Relaxed structures: CsScCl4

Biaxial strain was applied to CsScCl4 in the (001) plane. Positive strain is tensile. Indices refer to the conventional cell of the ordered crystal (P42/nmc). The atoms and the rest of the lattice relaxed, so that the only stress is the imposed one.

CsScCl4 (P42/nmc), -2% biaxial strain in the (001) plane, relaxed in PBEsol (Quantum ESPRESSO):
{"group": "P4_2/nmc", "origin": 2, "cell": {"a": 6.997, "c": 8.835}, "sites": [["Cl", "8g", 0.014, 0.25, 0.0915], ["Cs", "2a", 0.25, 0.75, 0.25], ["Sc", "2b", 0.25, 0.75, 0.75]]}

CsScCl4 (P42/nmc), -1% biaxial strain in the (001) plane, relaxed in PBEsol (Quantum ESPRESSO):
{"group": "P4_2/nmc", "origin": 2, "cell": {"a": 7.068, "c": 8.807}, "sites": [["Cl", "8g", 0.0124, 0.25, 0.0918], ["Cs", "2a", 0.25, 0.75, 0.25], ["Sc", "2b", 0.25, 0.75, 0.75]]}

CsScCl4 (P42/nmc), +1% biaxial strain in the (001) plane, relaxed in PBEsol (Quantum ESPRESSO):
{"group": "P4_2/nmc", "origin": 2, "cell": {"a": 7.211, "c": 8.757}, "sites": [["Cl", "8g", 0.0088, 0.25, 0.092], ["Cs", "2a", 0.25, 0.75, 0.25], ["Sc", "2b", 0.25, 0.75, 0.75]]}

CsScCl4 (P42/nmc), +2% biaxial strain in the (001) plane, relaxed in PBEsol (Quantum ESPRESSO):
{"group": "P4_2/nmc", "origin": 2, "cell": {"a": 7.282, "c": 8.738}, "sites": [["Cl", "8g", 0.0068, 0.25, 0.092], ["Cs", "2a", 0.25, 0.75, 0.25], ["Sc", "2b", 0.25, 0.75, 0.75]]}

CsScCl4 (P42/nmc), +2% biaxial strain in the (001) plane, other dimensions held, relaxed in PBEsol (Quantum ESPRESSO):
{"group": "P4_2/nmc", "origin": 2, "cell": {"a": 7.282, "c": 8.783}, "sites": [["Cl", "8g", 0.0065, 0.25, 0.0924], ["Cs", "2a", 0.25, 0.75, 0.25], ["Sc", "2b", 0.25, 0.75, 0.75]]}
